Relaxed structures: TiCuAl2

In TiCuAl2, a fraction x of the Cu atoms was replaced by Pt. Every composition used one cell of 16 atoms with 4 of these sites, and the atoms and the lattice relaxed.

TiCuAl2 (P4/mmm), relaxed in r2SCAN (VASP):
{"group": "P4/mmm", "cell": {"a": 2.867, "c": 7.027}, "sites": [["Al", "2h", 0.5, 0.5, 0.2773], ["Cu", "1b", 0, 0, 0.5], ["Ti", "1a", 0, 0, 0]]}

TiCuAl2 (P4/mmm), relaxed in PBEsol (VASP):
{"group": "P4/mmm", "cell": {"a": 2.854, "c": 7.022}, "sites": [["Al", "2h", 0.5, 0.5, 0.2755], ["Cu", "1b", 0, 0, 0.5], ["Ti", "1a", 0, 0, 0]]}

Ti4Cu3PtAl8 (I4/mmm), relaxed in PBEsol (VASP):
{"group": "I4/mmm", "cell": {"a": 5.716, "c": 14.207}, "sites": [["Al", "16m", 0.247, 0.247, 0.3867], ["Cu", "2b", 0, 0, 0.5], ["Cu", "4c", 0, 0.5, 0], ["Pt", "2a", 0, 0, 0], ["Ti", "4d", 0, 0.5, 0.25], ["Ti", "4e", 0, 0, 0.2488]]}

Ti2CuPtAl4 (P4/mmm), relaxed in r2SCAN (VASP):
{"group": "P4/mmm", "cell": {"a": 4.063, "c": 7.206}, "sites": [["Al", "4i", 0, 0.5, 0.2727], ["Cu", "1d", 0.5, 0.5, 0.5], ["Pt", "1b", 0, 0, 0.5], ["Ti", "1a", 0, 0, 0], ["Ti", "1c", 0.5, 0.5, 0]]}

Ti2CuPtAl4 (P4/mmm), relaxed in PBEsol (VASP):
{"group": "P4/mmm", "cell": {"a": 4.045, "c": 7.189}, "sites": [["Al", "4i", 0, 0.5, 0.271], ["Cu", "1d", 0.5, 0.5, 0.5], ["Pt", "1b", 0, 0, 0.5], ["Ti", "1a", 0, 0, 0], ["Ti", "1c", 0.5, 0.5, 0]]}

Ti4CuPt3Al8 (I4/mmm), relaxed in PBEsol (VASP):
{"group": "I4/mmm", "cell": {"a": 5.778, "c": 14.27}, "sites": [["Al", "16m", 0.2479, 0.2479, 0.3847], ["Cu", "2b", 0, 0, 0.5], ["Pt", "2a", 0, 0, 0], ["Pt", "4c", 0, 0.5, 0], ["Ti", "4d", 0, 0.5, 0.25], ["Ti", "4e", 0, 0, 0.2486]]}

TiPtAl2 (P4/mmm), relaxed in r2SCAN (VASP):
{"group": "P4/mmm", "cell": {"a": 2.919, "c": 7.148}, "sites": [["Al", "2h", 0.5, 0.5, 0.2692], ["Pt", "1b", 0, 0, 0.5], ["Ti", "1a", 0, 0, 0]]}

TiPtAl2 (P4/mmm), relaxed in PBEsol (VASP):
{"group": "P4/mmm", "cell": {"a": 2.901, "c": 7.152}, "sites": [["Al", "2h", 0.5, 0.5, 0.2672], ["Pt", "1b", 0, 0, 0.5], ["Ti", "1a", 0, 0, 0]]}
